Computed properties of TaAl2W3 (P4/mmm)

This crystal was built from TaNb2Mo3 (P4/mmm) by replacing Mo by W, then replacing Nb by Al.

How was it computed?
The geometry is from r2SCAN (our DFT code, 500 eV cutoff) under symmetry constraints. Values from the hybrid HSE06 (our DFT code) and PBEsol (our DFT code) follow a separate relaxation.

Computing times, on virtual CPUs of a shared AMD EPYC server
Method | k-points | One run
r2SCAN (our DFT code) | 11×11×4 | 36 s on 1 CPU
r2SCAN (VASP) | 11×11×4 | not given
PBEsol (our DFT code) | 11×11×4 | 18 s on 1 CPU
TPSS (VASP) | 11×11×4 | not given
OFR2 (VASP) | 11×11×4 | not given
HSE06 (our DFT code) | 9×9×3 | 48 s on 2 CPUs
RPA@r2SCAN (VASP) | n/a | not given
One run is the wall time to compute the 6-atom cell from scratch, at fixed geometry with those k-points, plus any analysis of its bands, orbitals and charges, which differs between methods. The RPA's time for a cell covers about twenty starts of its program, on the primitive cell and several k-meshes, which count as one run.

A machine-learned potential finds that this structure, once disturbed, distorts and gains at least 25 meV per atom. HSE06 tends to make a metal's bands too wide and its moments too large, so a GGA is often nearer to measurement. The density of states is a broadened average over interpolated bands, and can be 20% or more from the value at the Fermi level itself.

Where are the atoms?
The crystal is tetragonal (P4/mmm). Its primitive cell in POSCAR format:
TaAl2W3
1.0
3.3254 0 0
0 3.3254 0
0 0 8.5417
Al W Ta
2 3 1
Direct
0 0 0.339
0 0 0.661
0.5 0.5 0.5
0.5 0.5 0.1794
0.5 0.5 0.8206
0 0 0

What does the calculation predict?
Property | Method and value
Formation energy (eV/atom) | r2SCAN gives 0.085, HSE06 gives 0.120, PBEsol gives 0.092
Volume per atom (Å³) | r2SCAN gives 15.74, HSE06 gives 15.70, PBEsol gives 15.56
Bulk modulus (GPa) | HSE06 gives 225, PBEsol gives 223
Density of states at E_F (states/eV per atom) | r2SCAN gives 0.68, HSE06 gives 0.57, PBEsol gives 0.68
Shear modulus (GPa) | PBEsol gives 92
Debye temperature from elasticity (K) | PBEsol gives 343

It has no band gap in r2SCAN, and the states at the Fermi level are mainly W d. It has none in HSE06 either.

What is known of its stability?
At 0 K, r2SCAN finds no imaginary vibration at the zone centre, though the machine-learned potential PET-OMat-S finds it unstable, with imaginary vibration in a supercell of 24 atoms (down to 42i cm⁻¹). In r2SCAN it is unstable against its elements. The RPA's numerical error is about 5 meV per atom in a crystal with a clear gap and 15 in one without, or at times three times that, so it doesn't resolve smaller differences. In RPA@r2SCAN (VASP), at the r2SCAN geometry, this crystal's formation energy from the elements is 0.109 eV/atom.